Crystal record: In4GaN5 (I-4)

This crystal was modelled from In4GaAs5 (I-4; itself made from InAs by substitution) by replacing As by N.

We optimised the atoms and lattice with plane-wave r2SCAN in VASP, keeping the symmetry. We then ran the hybrid r2SCAN0 (VASP) on the result. For comparison we relaxed it with PBEsol (VASP) and the machine-learned potential SevenNet-l3i5+D3(BJ).

Computing times, on virtual CPUs of a shared Intel Xeon server
Method | k-points | One run
r2SCAN (VASP) | 5×5×5 | 3.1 min on 2 CPUs
PBEsol (VASP) | 5×5×5 | 2.8 min on 1 CPU
r2SCAN0 (VASP) | 3×3×3 | 3.2 min on 8 CPUs
SevenNet-l3i5+D3(BJ) | n/a | under 1 s on 1 CPU
One run is the wall time to compute the 10-atom cell from scratch, at fixed geometry with those k-points, plus any analysis of its bands, orbitals and charges, which differs between methods.

data_In4GaN5
_symmetry_space_group_name_H-M 'I-4'
_symmetry_Int_Tables_number 82
_cell_length_a 7.743
_cell_length_b 7.743
_cell_length_c 4.907
_cell_angle_alpha 90
_cell_angle_beta 90
_cell_angle_gamma 90
loop_
_atom_site_label
_atom_site_fract_x
_atom_site_fract_y
_atom_site_fract_z
Ga1 0.5 0 0.25
N1 0 0 0
N2 0.4088 0.1874 0.0205
In1 0.2956 0.3979 0.2504

In has 4 N at 2.15 to 2.17 Å; Ga has 4 N at 1.97 Å.

Method | Band gap (eV) | Formation energy (eV/atom) | Volume per atom (Å³) | Bulk modulus (GPa)
r2SCAN | 0.20 | −0.210 | 14.71 | n/a
r2SCAN0 | 1.77 | n/a | n/a | n/a
PBEsol | 0.00 | −0.125 | 14.59 | n/a
SevenNet-l3i5+D3(BJ) | n/a | −0.126 | 14.86 | 140

The r2SCAN gap is so narrow that the bands may be crossed or inverted.

At 0 K, SevenNet-l3i5+D3(BJ) finds no imaginary vibration in a supercell of 80 atoms.